Relaxed structures: UPdSb2

One point defect at a time was put into UPdSb2: Pd vacancy; U-on-Pd antisite; Pd-on-U antisite. The perfect cell has 32 atoms. In each cell the atoms and the lattice relaxed.

A neutral Pd vacancy in UPdSb2 (P4/nmm), 32-atom cell, spin-polarized, relaxed in PBEsol:
{"group": "I-42m", "cell": {"a": 6.086, "c": 37.48}, "sites": [["Pd", "2b", 0, 0, 0.5], ["Pd", "4c", 0, 0.5, 0], ["Pd", "4d", 0, 0.5, 0.25], ["Pd", "4e", 0, 0, 0.25], ["Sb", "4e", 0, 0, 0.1241], ["Sb", "4e", 0, 0, 0.3758], ["Sb", "8h", 0, 0.5, 0.1241], ["Sb", "8i", 0.2388, 0.2388, 0.9568], ["Sb", "8i", 0.2498, 0.2498, 0.2045], ["U", "8i", 0.2439, 0.2439, 0.5603], ["U", "8i", 0.2499, 0.2499, 0.3121]]}

A neutral U-on-Pd antisite in UPdSb2 (P4/nmm), 32-atom cell, spin-polarized, relaxed in PBEsol:
{"group": "I-42m", "cell": {"a": 6.129, "c": 37.602}, "sites": [["Pd", "2b", 0, 0, 0.5], ["Pd", "4c", 0, 0.5, 0], ["Pd", "4d", 0, 0.5, 0.25], ["Pd", "4e", 0, 0, 0.2496], ["Sb", "4e", 0, 0, 0.1265], ["Sb", "4e", 0, 0, 0.3749], ["Sb", "8h", 0, 0.5, 0.1256], ["Sb", "8i", 0.2247, 0.2247, 0.451], ["Sb", "8i", 0.2489, 0.2489, 0.705], ["U", "2a", 0, 0, 0], ["U", "8i", 0.2257, 0.2257, 0.0609], ["U", "8i", 0.25, 0.25, 0.8111]]}
